Relaxed structures: Ga3AlPAs3

Films of Ga3AlPAs3 with (11-20) faces were cut to different thicknesses. Each has the bulk's composition, and bare surfaces. Indices refer to the conventional cell of the ordered crystal (R3m). The in-plane lattice was held at the bulk's, and all atoms relaxed.

The (11-20) surface of Ga3AlPAs3 (R3m), 4.0 Å film, relaxed in PBEsol (Quantum ESPRESSO):
16
Lattice="13.1605 0.0008 0 -1.1959 6.7652 0 0 0 14.9836" pbc="T T F"
As 0.689 1.46 6.203
As 10.239 3.22 6.22
As 3.107 6.48 6.225
P 6.68 4.859 6.403
Ga 2.911 1.458 7.201
Al 12.458 3.176 7.247
Ga 5.321 6.556 7.232
Ga 8.846 4.929 7.251
Ga 9.444 1.547 7.732
Al 11.86 6.559 7.737
Ga 5.919 3.174 7.752
Ga 2.313 4.841 7.783
P 7.278 1.476 8.581
As 3.705 3.098 8.758
As 0.091 4.842 8.78
As 9.641 6.602 8.764

The (11-20) surface of Ga3AlPAs3 (R3m), 6.0 Å film, relaxed in PBEsol (Quantum ESPRESSO):
24
Lattice="13.1605 0.0008 0 -1.1959 6.7652 0 0 0 16.9672" pbc="T T F"
As 0.588 1.235 6.229
As 10.104 2.918 6.235
As 3.035 6.312 6.233
P 6.57 4.664 6.371
Ga 2.921 1.499 6.851
Al 12.444 3.184 6.872
Ga 8.829 4.879 6.867
Ga 5.353 6.583 6.92
Al 0.107 0.275 8.484
P 7.264 1.454 8.484
Ga 9.612 1.92 8.484
As 3.711 3.146 8.484
Ga 6.15 3.593 8.484
As 0.084 4.852 8.484
Ga 2.534 5.326 8.484
As 9.641 6.534 8.484
Ga 5.353 6.583 10.047
Ga 2.921 1.499 10.116
Al 12.444 3.184 10.096
Ga 8.829 4.879 10.1
P 6.57 4.664 10.596
As 0.588 1.235 10.738
As 10.104 2.918 10.732
As 3.035 6.312 10.734

The (11-20) surface of Ga3AlPAs3 (R3m), 7.9 Å film, relaxed in PBEsol (Quantum ESPRESSO):
32
Lattice="13.1605 0.0008 0 -1.1959 6.7652 0 0 0 18.9508" pbc="T T F"
As 0.596 1.241 6.184
As 10.093 2.921 6.193
As 3.045 6.317 6.2
P 6.565 4.663 6.406
Ga 2.902 1.439 6.945
Al 12.403 3.11 6.965
Ga 8.813 4.828 6.976
Ga 5.319 6.539 7.041
Al 0.068 0.168 8.333
Ga 9.569 1.827 8.344
Ga 2.473 5.212 8.333
Ga 6.105 3.507 8.418
P 7.243 1.403 8.546
As 3.678 3.078 8.548
As 0.051 4.78 8.527
As 9.614 6.479 8.546
As 0.649 1.397 10.424
As 10.212 3.096 10.405
P 6.645 4.785 10.405
As 3.08 6.46 10.403
Ga 6.703 0.124 10.533
Ga 3.071 1.829 10.618
Al -0.53 3.55 10.618
Ga 8.971 5.21 10.607
Ga 5.917 3.157 11.91
Ga 9.411 1.445 11.975
Ga 2.304 4.821 12.006
Al 11.805 6.492 11.986
P 7.163 1.281 12.545
As 3.643 2.934 12.751
As -0.002 4.623 12.767
As 9.495 6.304 12.758

The (11-20) surface of Ga3AlPAs3 (R3m), 9.9 Å film, relaxed in PBEsol (Quantum ESPRESSO):
40
Lattice="13.1605 0.0008 0 -1.1959 6.7652 0 0 0 20.9344" pbc="T T F"
As 0.579 1.198 6.199
As 10.065 2.87 6.219
As 3.036 6.282 6.225
P 6.535 4.627 6.433
Ga 2.893 1.415 6.912
Al 12.39 3.083 6.925
Ga 8.788 4.792 6.945
Ga 5.31 6.519 7.043
Al 0.056 0.147 8.368
Ga 9.563 1.814 8.402
As 0.055 4.772 8.449
Ga 2.481 5.204 8.384
P 7.236 1.396 8.539
As 3.681 3.072 8.482
Ga 6.102 3.502 8.478
As 9.605 6.465 8.475
Ga 6.692 0.096 10.467
As 0.617 1.338 10.467
Ga 3.036 1.782 10.467
As 10.179 3.037 10.467
Al -0.554 3.502 10.467
P 6.623 4.739 10.467
Ga 8.958 5.167 10.467
As 3.063 6.413 10.467
P 7.236 1.396 12.396
Ga 9.563 1.814 12.533
As 3.681 3.072 12.453
Ga 6.102 3.502 12.456
As 0.055 4.772 12.486
Ga 2.481 5.204 12.55
As 9.605 6.465 12.46
Al 0.056 0.147 12.566
Ga 5.31 6.519 13.892
Ga 2.893 1.415 14.023
Al 12.39 3.083 14.009
Ga 8.788 4.792 13.989
P 6.535 4.627 14.501
As 0.579 1.198 14.735
As 10.065 2.87 14.716
As 3.036 6.282 14.709
